Relaxed structures: Si4GeSn3

In Si4GeSn3, one Ge atom in 4 was replaced by As, Sb or Bi. All runs used one cell of 32 atoms, in which the atoms and the lattice relaxed.

As substituting for Ge in Si4GeSn3 (Cm), 1 in 4, relaxed in PBE:
32
Lattice="-0.0246 8.4517 5.9442 0.0246 8.4517 -5.9442 -8.3735 0 -5.9091" pbc="T T T"
Sn -6.292 6.229 -8.829
Sn -6.292 10.675 -8.829
Si -8.362 2.208 -7.265
Si -4.175 6.374 -7.293
Si -4.175 10.53 -7.293
Si -8.362 14.695 -7.265
Ge -4.268 4.229 -5.992
Si -8.261 4.257 -5.976
Si -4.081 8.452 -6.008
Si -8.261 12.646 -5.976
Ge -4.268 12.675 -5.992
Si -6.297 4.239 -4.562
Sn -6.25 8.452 -4.552
Si -2.126 8.452 -4.559
Si -6.297 12.664 -4.562
Sn -2.098 2.022 -2.893
Sn -6.289 6.253 -2.876
Sn -2.086 6.417 -2.898
Sn -2.086 10.487 -2.898
Sn -6.289 10.65 -2.876
Sn -2.098 14.881 -2.893
Si 0.004 6.318 -1.346
Si -4.186 6.369 -1.343
Si -4.186 10.534 -1.343
Si 0.004 10.585 -1.346
Si -4.096 8.452 -0.07
Ge -0.107 8.452 -0.071
Sn -2.058 4.231 1.37
Sn -6.256 8.452 1.406
Si -2.131 8.452 1.375
Sn -2.058 12.672 1.37
As -0.144 8.452 5.854

Sb substituting for Ge in Si4GeSn3 (Cm), 1 in 4, relaxed in PBE:
32
Lattice="-0.0248 8.4966 5.965 0.0248 8.4966 -5.965 -8.409 0 -5.9298" pbc="T T T"
Si -8.396 2.33 -7.37
Si -8.396 14.663 -7.37
Si -4.191 6.401 -7.301
Si -4.191 10.592 -7.301
Si -8.298 4.318 -5.996
Ge -4.291 4.251 -6.018
Si -4.134 8.497 -6.027
Si -8.298 12.675 -5.996
Si -6.316 4.256 -4.589
Sn -6.298 8.497 -4.562
Si -6.316 12.737 -4.589
Si -2.25 8.497 -4.5
Sn -2.13 2.046 -2.922
Sn -6.329 2.253 -2.878
Sn -6.29 6.27 -2.908
Sn -2.114 6.43 -2.887
Sn -2.114 10.563 -2.887
Sn -6.29 10.723 -2.908
Sn -6.329 14.74 -2.878
Sn -2.13 14.947 -2.922
Si 0.005 6.371 -1.356
Si 0.005 10.622 -1.356
Si -4.208 6.395 -1.329
Si -4.208 10.598 -1.329
Ge -4.316 4.245 -0.053
Si -4.072 8.497 -0.075
Ge -0.108 8.497 -0.071
Sn -2.078 4.247 1.361
Si -2.121 8.497 1.379
Sn -2.078 12.746 1.361
Sn -6.157 8.497 1.486
Sb -0.132 8.497 5.876

Bi substituting for Ge in Si4GeSn3 (Cm), 1 in 4, relaxed in PBE:
32
Lattice="-0.0311 8.511 5.9794 0.0311 8.511 -5.9794 -8.4267 0 -5.9352" pbc="T T T"
Si -8.403 2.418 -7.418
Si -8.403 14.604 -7.418
Si -8.418 6.401 -7.299
Si -4.197 6.411 -7.312
Si -8.418 10.621 -7.299
Si -4.197 10.611 -7.312
Ge -4.295 4.261 -6.026
Si -8.312 4.357 -6.004
Si -4.164 8.511 -6.021
Si -8.312 12.665 -6.004
Ge -4.295 12.761 -6.026
Si -6.321 4.262 -4.599
Sn -6.327 8.511 -4.554
Si -6.321 12.76 -4.599
Si -2.312 8.511 -4.461
Sn -2.137 2.067 -2.93
Sn -6.341 2.253 -2.88
Sn -6.295 6.268 -2.913
Sn -2.126 6.433 -2.882
Sn -2.126 10.589 -2.882
Sn -6.295 10.754 -2.913
Sn -6.341 14.769 -2.88
Sn -2.137 14.955 -2.93
Si -4.217 6.399 -1.321
Si -4.217 10.623 -1.321
Si -4.07 8.511 -0.059
Ge -0.109 8.511 -0.064
Sn -2.083 4.248 1.357
Si -2.117 8.511 1.395
Sn -2.083 12.774 1.357
Sn -6.138 8.511 1.511
Bi -0.149 8.511 5.871
